Relaxed structures: MgZnO2

Biaxial strain was applied to MgZnO2 in the (0001) plane. Positive strain is tensile. The atoms and the rest of the lattice relaxed, so that the only stress is the imposed one.

MgZnO2 (P3m1), +1% biaxial strain in the (0001) plane, relaxed in PBE (VASP):
{"group": "P3m1", "cell": {"a": 3.333, "c": 5.152}, "sites": [["Mg", "1a", 0, 0, 0.4916], ["O", "1a", 0, 0, 0.8815], ["O", "1c", "2/3", "1/3", 0.3892], ["Zn", "1c", "2/3", "1/3", 0.9983]]}

MgZnO2 (P3m1), +2% biaxial strain in the (0001) plane, relaxed in PBE (VASP):
{"group": "P3m1", "cell": {"a": 3.366, "c": 5.093}, "sites": [["Mg", "1a", 0, 0, 0.4891], ["O", "1a", 0, 0, 0.8844], ["O", "1c", "2/3", "1/3", 0.3917], ["Zn", "1c", "2/3", "1/3", 0.9954]]}
